Relaxed structures: NbSe2I2

In NbSe2I2, every I atom was replaced by Cl or Br. Each began in the structure of NbSe2I2, and the atoms and the lattice relaxed within its symmetry.

NbSe2I2 (C2/m), relaxed in rVV10 (our DFT code):
{"group": "C2/m", "cell": {"a": 7.221, "b": 12.243, "c": 7.411, "beta": 110.06}, "sites": [["I", "8j", 0.2365, 0.2028, 0.7599], ["Nb", "4g", 0, 0.1211, 0], ["Se", "4i", 0.1274, 0, 0.3202], ["Se", "4i", 0.1752, 0.5, 0.8729]]}

NbSe2I2 (C2/m), relaxed in LDA (GPAW):
{"group": "C2/m", "cell": {"a": 6.986, "b": 11.877, "c": 7.154, "beta": 108.19}, "sites": [["I", "8j", 0.2427, 0.2035, 0.7613], ["Nb", "4g", 0, 0.122, 0], ["Se", "4i", 0.1159, 0, 0.3185], ["Se", "4i", 0.1778, 0.5, 0.8757]]}

NbSe2I2 (C2/m), relaxed in r2SCAN+D3(BJ)-ATM+SOC (our DFT code):
{"group": "C2/m", "cell": {"a": 7.186, "b": 12.088, "c": 7.507, "beta": 109.92}, "sites": [["I", "8j", 0.2349, 0.2033, 0.7656], ["Nb", "4g", 0, 0.121, 0], ["Se", "4i", 0.1264, 0, 0.3104], ["Se", "4i", 0.1797, 0.5, 0.8765]]}

NbSe2I2 (C2/m), relaxed in rev-vdW-DF2 (CP2K):
{"group": "C2/m", "cell": {"a": 7.217, "b": 12.143, "c": 7.517, "beta": 110.57}, "sites": [["I", "8j", 0.2339, 0.2025, 0.7633], ["Nb", "4g", 0, 0.1213, 0], ["Se", "4i", 0.13, 0, 0.3156], ["Se", "4i", 0.1756, 0.5, 0.8765]]}

NbSe2Cl2 (C2/m), relaxed in HSE06+D3 (VASP):
{"group": "C2/m", "cell": {"a": 6.324, "b": 11.339, "c": 7.085, "beta": 111.64}, "sites": [["Cl", "8j", 0.2183, 0.2113, 0.7843], ["Nb", "4g", 0, 0.129, 0], ["Se", "4i", 0.136, 0.5, 0.8612], ["Se", "4i", 0.1431, 0, 0.3281]]}

NbSe2Cl2 (C2/m), relaxed in rVV10 (our DFT code):
{"group": "C2/m", "cell": {"a": 6.421, "b": 11.557, "c": 6.933, "beta": 111.97}, "sites": [["Cl", "8j", 0.2178, 0.211, 0.774], ["Nb", "4g", 0, 0.1299, 0], ["Se", "4i", 0.1319, 0.5, 0.8549], ["Se", "4i", 0.1454, 0, 0.3437]]}

NbSe2Cl2 (C2/m), relaxed in r2SCAN+D3(BJ)-ATM+SOC (our DFT code):
{"group": "C2/m", "cell": {"a": 6.361, "b": 11.416, "c": 7.011, "beta": 111.78}, "sites": [["Cl", "8j", 0.2188, 0.2111, 0.7802], ["Nb", "4g", 0, 0.1294, 0], ["Se", "4i", 0.1351, 0.5, 0.8582], ["Se", "4i", 0.1447, 0, 0.3345]]}

NbSe2Cl2 (C2/m), relaxed in rev-vdW-DF2 (CP2K):
{"group": "C2/m", "cell": {"a": 6.38, "b": 11.46, "c": 7.003, "beta": 112.18}, "sites": [["Cl", "8j", 0.2159, 0.2111, 0.777], ["Nb", "4g", 0, 0.1303, 0], ["Se", "4i", 0.1304, 0.5, 0.8574], ["Se", "4i", 0.1462, 0, 0.3395]]}

NbSe2Br2 (C2/m), relaxed in LDA (GPAW):
{"group": "C2/m", "cell": {"a": 6.474, "b": 11.549, "c": 6.817, "beta": 109.94}, "sites": [["Br", "8j", 0.2282, 0.2091, 0.7647], ["Nb", "4g", 0, 0.1264, 0], ["Se", "4i", 0.1339, 0, 0.3366], ["Se", "4i", 0.1487, 0.5, 0.867]]}

NbSe2Br2 (C2/m), relaxed in r2SCAN+D3(BJ)-ATM+SOC (our DFT code):
{"group": "C2/m", "cell": {"a": 6.679, "b": 11.707, "c": 7.17, "beta": 111.76}, "sites": [["Br", "8j", 0.2213, 0.2083, 0.7701], ["Nb", "4g", 0, 0.1255, 0], ["Se", "4i", 0.1442, 0, 0.3279], ["Se", "4i", 0.1519, 0.5, 0.8666]]}

NbSe2Br2 (C2/m), relaxed in rev-vdW-DF2 (CP2K):
{"group": "C2/m", "cell": {"a": 6.703, "b": 11.766, "c": 7.17, "beta": 112.44}, "sites": [["Br", "8j", 0.2181, 0.2081, 0.7668], ["Nb", "4g", 0, 0.126, 0], ["Se", "4i", 0.1472, 0.5, 0.866], ["Se", "4i", 0.1481, 0, 0.3338]]}

NbSe2Br2 (C2/m), held on the lattice of NbSe2I2, relaxed in HSE06+D3 (VASP):
{"group": "C2/m", "cell": {"a": 7.12, "b": 11.995, "c": 7.627, "beta": 110.49}, "sites": [["Br", "8j", 0.2226, 0.2091, 0.7895], ["Nb", "4g", 0, 0.1246, 0], ["Se", "4i", 0.1211, 0, 0.2998], ["Se", "4i", 0.1816, 0.5, 0.8792]]}

NbSe2Br2 (C2/m), held on the lattice of NbSe2I2, relaxed in rVV10 (our DFT code):
{"group": "C2/m", "cell": {"a": 7.221, "b": 12.243, "c": 7.41, "beta": 110.06}, "sites": [["Br", "8j", 0.2266, 0.2086, 0.7787], ["Nb", "4g", 0, 0.1253, 0], ["Se", "4i", 0.1196, 0, 0.3151], ["Se", "4i", 0.1793, 0.5, 0.8747]]}

NbSe2Br2 (C2/m), held on the lattice of NbSe2I2, relaxed in r2SCAN+D3(BJ) (our DFT code):
{"group": "C2/m", "cell": {"a": 7.168, "b": 12.069, "c": 7.456, "beta": 110.11}, "sites": [["Br", "8j", 0.2263, 0.2088, 0.7836], ["Nb", "4g", 0, 0.1251, 0], ["Se", "4i", 0.1196, 0, 0.3081], ["Se", "4i", 0.1822, 0.5, 0.8762]]}

NbSe2Br2 (C2/m), held on the lattice of NbSe2I2, relaxed in r2SCAN+D3(BJ)-ATM+SOC (our DFT code):
{"group": "C2/m", "cell": {"a": 7.187, "b": 12.088, "c": 7.508, "beta": 109.94}, "sites": [["Br", "8j", 0.2268, 0.2089, 0.7854], ["Nb", "4g", 0, 0.125, 0], ["Se", "4i", 0.1179, 0, 0.3055], ["Se", "4i", 0.1835, 0.5, 0.8772]]}

NbSe2Br2 (C2/m), held on the lattice of NbSe2I2, relaxed in rev-vdW-DF2 (CP2K):
{"group": "C2/m", "cell": {"a": 7.217, "b": 12.143, "c": 7.517, "beta": 110.58}, "sites": [["Br", "8j", 0.224, 0.2087, 0.7826], ["Nb", "4g", 0, 0.1256, 0], ["Se", "4i", 0.1216, 0, 0.3104], ["Se", "4i", 0.1796, 0.5, 0.8775]]}
